Relaxed structures: FeCo2B

The outermost plane of Co on both faces of a (010) film of FeCo2B was replaced by Mn, Ni or Pd. The film has 24 atoms in its cell. They relaxed, at the in-plane lattice that an earlier step gave it.

A (010) film of FeCo2B, about 10 Å thick, spin-polarized, relaxed in PBEsol:
24
Lattice="4.351 0 0 0 5.1776 0 0 0 22.0346" pbc="T T F"
Co 2.845 0.942 6.618
Co 3.682 3.531 6.618
Fe 0.588 0.117 7.694
Fe 1.588 2.706 7.694
B 4.021 1.981 7.788
B 2.506 4.57 7.788
Co 2.826 0.948 9.058
Co 3.701 3.537 9.058
Co 0.654 1.652 9.743
Co 1.521 4.241 9.743
B 1.83 0.591 11.017
Fe 2.729 2.485 11.017
B 0.346 3.18 11.017
Fe 3.797 5.074 11.017
Co 0.654 1.652 12.291
Co 1.521 4.241 12.291
Co 2.826 0.948 12.977
Co 3.701 3.537 12.977
B 4.021 1.981 14.246
B 2.506 4.57 14.246
Fe 0.588 0.117 14.34
Fe 1.588 2.706 14.34
Co 2.845 0.942 15.416
Co 3.682 3.531 15.416

A (010) film of FeCo2B, about 10 Å thick, spin-polarized, relaxed in r2SCAN:
24
Lattice="4.351 0 0 0 5.1776 0 0 0 22.0346" pbc="T T F"
Co 2.868 0.939 6.515
Co 3.659 3.528 6.515
Fe 0.563 0.099 7.669
B 4.02 1.997 7.724
Fe 1.613 2.687 7.669
B 2.506 4.586 7.724
Co 2.853 0.935 9.032
Co 3.673 3.523 9.032
Co 0.684 1.677 9.71
Co 1.492 4.266 9.71
B 1.797 0.578 11.017
Fe 2.72 2.489 11.017
B 0.378 3.167 11.017
Fe 3.807 5.078 11.017
Co 0.684 1.677 12.325
Co 1.492 4.266 12.325
Co 2.853 0.935 13.002
Co 3.673 3.523 13.002
B 4.02 1.997 14.31
B 2.506 4.586 14.31
Fe 0.563 0.099 14.365
Fe 1.613 2.687 14.365
Co 2.868 0.939 15.52
Co 3.659 3.528 15.52

A (010) film of FeCo2B, about 10 Å thick, with Mn for the outermost Co, spin-polarized, relaxed in PBEsol:
24
Lattice="4.351 0 0 0 5.1776 0 0 0 21.7984" pbc="T T F"
Mn 2.732 0.921 6.322
Mn 3.795 3.51 6.322
Fe 0.569 0.148 7.592
Fe 1.607 2.736 7.592
B 4.018 1.974 7.717
B 2.508 4.563 7.717
Co 2.802 0.961 8.925
Co 3.724 3.55 8.925
Co 0.634 1.644 9.623
Co 1.542 4.233 9.623
B 1.815 0.589 10.899
Fe 2.725 2.471 10.899
B 0.361 3.178 10.899
Fe 3.801 5.06 10.899
Co 0.634 1.644 12.175
Co 1.542 4.233 12.175
Co 2.802 0.961 12.873
Co 3.724 3.55 12.873
B 4.018 1.974 14.082
B 2.508 4.563 14.082
Fe 0.569 0.148 14.207
Fe 1.607 2.736 14.207
Mn 2.732 0.921 15.476
Mn 3.795 3.51 15.476

A (010) film of FeCo2B, about 10 Å thick, with Mn for the outermost Co, spin-polarized, relaxed in r2SCAN:
24
Lattice="4.351 0 0 0 5.1776 0 0 0 21.7984" pbc="T T F"
Mn 2.753 0.901 6.152
Mn 3.773 3.49 6.152
Fe 0.564 0.135 7.545
Fe 1.612 2.724 7.545
B 3.987 1.988 7.659
B 2.539 4.577 7.659
Co 2.834 0.948 8.907
Co 3.692 3.537 8.907
Co 0.666 1.67 9.589
Co 1.509 4.259 9.589
B 1.787 0.579 10.899
Fe 2.722 2.494 10.899
B 0.388 3.168 10.899
Fe 3.804 5.083 10.899
Co 0.666 1.67 12.209
Co 1.509 4.259 12.209
Co 2.834 0.948 12.892
Co 3.692 3.537 12.892
B 3.987 1.988 14.139
B 2.539 4.577 14.139
Fe 0.564 0.135 14.253
Fe 1.612 2.724 14.253
Mn 2.753 0.901 15.647
Mn 3.773 3.49 15.647

A (010) film of FeCo2B, about 10 Å thick, with Ni for the outermost Co, spin-polarized, relaxed in PBEsol:
24
Lattice="4.351 0 0 0 5.1776 0 0 0 21.7984" pbc="T T F"
Ni 2.846 0.923 6.494
Ni 3.68 3.512 6.494
Fe 0.577 0.12 7.62
Fe 1.599 2.709 7.62
B 4.021 1.984 7.673
B 2.505 4.573 7.673
Co 2.825 0.957 8.934
Co 3.702 3.546 8.934
Co 0.649 1.656 9.624
Co 1.526 4.245 9.624
B 1.817 0.595 10.899
Fe 2.733 2.484 10.899
B 0.359 3.184 10.899
Fe 3.794 5.073 10.899
Co 0.649 1.656 12.174
Co 1.526 4.245 12.174
Co 2.825 0.957 12.864
Co 3.702 3.546 12.864
B 4.021 1.984 14.125
B 2.505 4.573 14.125
Fe 0.577 0.12 14.178
Fe 1.599 2.709 14.178
Ni 2.846 0.923 15.305
Ni 3.68 3.512 15.305

A (010) film of FeCo2B, about 10 Å thick, with Ni for the outermost Co, spin-polarized, relaxed in r2SCAN:
24
Lattice="4.351 0 0 0 5.1776 0 0 0 21.7984" pbc="T T F"
Ni 2.855 0.92 6.419
Ni 3.672 3.509 6.419
Fe 0.564 0.1 7.575
B 3.992 1.995 7.592
Fe 1.611 2.689 7.575
B 2.534 4.584 7.592
Co 2.852 0.939 8.92
Co 3.674 3.528 8.92
Co 0.677 1.683 9.593
Co 1.499 4.272 9.593
B 1.806 0.586 10.899
Fe 2.718 2.498 10.899
B 0.369 3.175 10.899
Fe 3.809 5.086 10.899
Co 0.677 1.683 12.205
Co 1.499 4.272 12.205
Co 2.852 0.939 12.879
Co 3.674 3.528 12.879
Fe 0.564 0.1 14.223
B 3.992 1.995 14.207
Fe 1.611 2.689 14.223
B 2.534 4.584 14.207
Ni 2.855 0.92 15.379
Ni 3.672 3.509 15.379

A (010) film of FeCo2B, about 10 Å thick, with Pd for the outermost Co, spin-polarized, relaxed in PBEsol:
24
Lattice="4.351 0 0 0 5.1776 0 0 0 21.7984" pbc="T T F"
Pd 2.784 0.905 6.25
Pd 3.743 3.493 6.25
Fe 0.581 0.135 7.663
B 4.025 1.982 7.672
Fe 1.595 2.724 7.663
B 2.502 4.57 7.672
Co 2.823 0.958 8.906
Co 3.704 3.547 8.906
Co 0.643 1.655 9.637
Co 1.532 4.244 9.637
B 1.822 0.604 10.899
Fe 2.741 2.484 10.899
B 0.354 3.193 10.899
Fe 3.785 5.073 10.899
Co 0.643 1.655 12.161
Co 1.532 4.244 12.161
Co 2.823 0.958 12.892
Co 3.704 3.547 12.892
Fe 0.581 0.135 14.135
B 4.025 1.982 14.127
Fe 1.595 2.724 14.135
B 2.502 4.57 14.127
Pd 2.784 0.905 15.548
Pd 3.743 3.493 15.548

A (010) film of FeCo2B, about 10 Å thick, with Pd for the outermost Co, spin-polarized, relaxed in r2SCAN:
24
Lattice="4.351 0 0 0 5.1776 0 0 0 21.7984" pbc="T T F"
Pd 2.767 0.914 6.153
Pd 3.76 3.503 6.153
Fe 0.57 0.126 7.612
B 3.998 1.991 7.574
Fe 1.606 2.715 7.612
B 2.529 4.58 7.574
Co 2.86 0.93 8.889
Co 3.666 3.519 8.889
Co 0.674 1.681 9.604
Co 1.502 4.27 9.604
B 1.803 0.585 10.899
Fe 2.725 2.488 10.899
B 0.373 3.174 10.899
Fe 3.802 5.077 10.899
Co 0.674 1.681 12.194
Co 1.502 4.27 12.194
Co 2.86 0.93 12.91
Co 3.666 3.519 12.91
Fe 0.57 0.126 14.186
B 3.998 1.991 14.225
Fe 1.606 2.715 14.186
B 2.529 4.58 14.225
Pd 2.767 0.914 15.645
Pd 3.76 3.503 15.645
